Orthorhombic LaMoSb3 from first principles

This crystal was modelled from LaCrSb3 (Pbcm) by replacing Cr by Mo.

Method
We optimised the atoms and lattice with plane-wave PBE in our DFT code, keeping the symmetry. We then ran r2SCAN (VASP) on the result. For comparison we relaxed it with the machine-learned potential SevenNet-l3i5.

Computing times, on virtual CPUs of a shared Intel Xeon (Granite Rapids) server
Method | k-points | One run
PBE (our DFT code) | 2×5×5 | 2.8 min on 2 CPUs
r2SCAN (VASP) | 2×5×5 | not given
SevenNet-l3i5 | n/a | under 1 s on 1 CPU
One run is the wall time to compute the 20-atom cell from scratch, at fixed geometry with those k-points, plus any analysis of its bands, orbitals and charges, which differs between methods.

The density of states is a broadened average over interpolated bands, and can be 20% or more from the value at the Fermi level itself.

Structure
The crystal is orthorhombic (Pbcm). Its primitive cell in fractional coordinates:
a, b, c = 13.403, 6.412, 6.089 Å; α, β, γ = 90°, 90°, 90°
Mo 0.0994 0.75 0.5
Mo 0.9006 0.25 0
Mo 0.9006 0.25 0.5
Mo 0.0994 0.75 0
Sb 0.9369 0.6061 0.25
Sb 0.0631 0.3939 0.75
Sb 0.9369 0.8939 0.75
Sb 0.0631 0.1061 0.25
Sb 0.7852 0.9829 0.25
Sb 0.2148 0.0171 0.75
Sb 0.7852 0.5171 0.75
Sb 0.2148 0.4829 0.25
Sb 0.499 0.75 0.5
Sb 0.501 0.25 0
Sb 0.501 0.25 0.5
Sb 0.499 0.75 0
La 0.6914 0.4976 0.25
La 0.3086 0.5024 0.75
La 0.6914 0.0024 0.75
La 0.3086 0.9976 0.25

Properties
Formation energy (eV/atom): PBE gives −0.484, SevenNet-l3i5 gives −0.510
Volume per atom (Å³): PBE gives 26.17, SevenNet-l3i5 gives 26.13
Bulk modulus (GPa): SevenNet-l3i5 gives 68
Density of states within 0.4 eV of E_F (states/eV per atom): PBE gives 0.61, r2SCAN gives 0.54

It has no band gap in PBE.

Stability
At 0 K, SevenNet-l3i5 finds no imaginary vibration in a supercell of 80 atoms.